Relaxed structures: Na2Au2PbGe

Films of Na2Au2PbGe with (010) faces were cut to different thicknesses. Each has the bulk's composition, and bare surfaces. Indices refer to the conventional cell of the ordered crystal (Cm). The in-plane lattice was held at the bulk's, and all atoms relaxed.

The (010) surface of Na2Au2PbGe (Cm), 4.6 Å film, relaxed in PBE:
12
Lattice="8.0857 -0.0023 0 -0.3151 7.6013 0 0 0 15.3146" pbc="T T F"
Pb 5.859 6.089 5.985
Ge 5.913 1.345 6.178
Na 0.991 3.847 6.35
Na 2.583 0.021 6.703
Au 4.052 2.492 7.376
Au 7.93 1.401 7.662
Au 3.73 5.203 7.652
Au -0.148 6.294 7.938
Na 6.469 3.82 8.612
Na 5.191 0.045 8.964
Ge 1.712 5.147 9.137
Pb 1.974 2.29 9.33

The (010) surface of Na2Au2PbGe (Cm), 6.9 Å film, relaxed in PBE:
18
Lattice="8.0857 -0.0023 0 -0.3151 7.6013 0 0 0 17.6292" pbc="T T F"
Pb 6.346 6.268 6.175
Ge 6.611 1.452 6.432
Na 0.499 3.818 6.448
Na 1.665 7.564 6.592
Au 4.273 2.356 6.739
Au 3.812 5.197 6.954
Au 7.605 1.3 8.815
Pb 2.282 2.386 8.815
Na 5.884 3.808 8.815
Ge 2.063 5.267 8.815
Au 7.748 6.131 8.815
Na 4.531 7.587 8.815
Au 3.812 5.197 10.676
Au 4.273 2.356 10.89
Na 1.665 7.564 11.037
Ge 6.611 1.452 11.197
Na 0.499 3.818 11.181
Pb 6.346 6.268 11.455

The (010) surface of Na2Au2PbGe (Cm), 9.3 Å film, relaxed in PBE:
24
Lattice="8.0857 -0.0023 0 -0.3151 7.6013 0 0 0 19.9438" pbc="T T F"
Pb 6.327 6.273 6.166
Ge 6.638 1.47 6.384
Na 0.518 3.824 6.576
Na 1.675 7.576 6.629
Au 4.301 2.327 6.767
Au 3.846 5.184 6.967
Au -0.207 6.089 8.635
Au 7.675 1.366 8.732
Na 4.805 0.009 8.751
Pb 2.375 2.406 8.867
Na 5.749 3.79 8.913
Ge 2.239 5.28 8.911
Ge 6.44 1.478 11.032
Na 1.548 7.592 11.03
Pb 6.26 6.206 11.077
Na 0.604 3.811 11.193
Au 3.475 5.168 11.211
Au 3.993 2.287 11.309
Au -0.039 1.385 12.976
Au 0.1 6.129 13.177
Na 5.876 3.774 13.315
Na 4.719 0.022 13.368
Ge 2.438 5.272 13.559
Pb 2.441 2.474 13.778
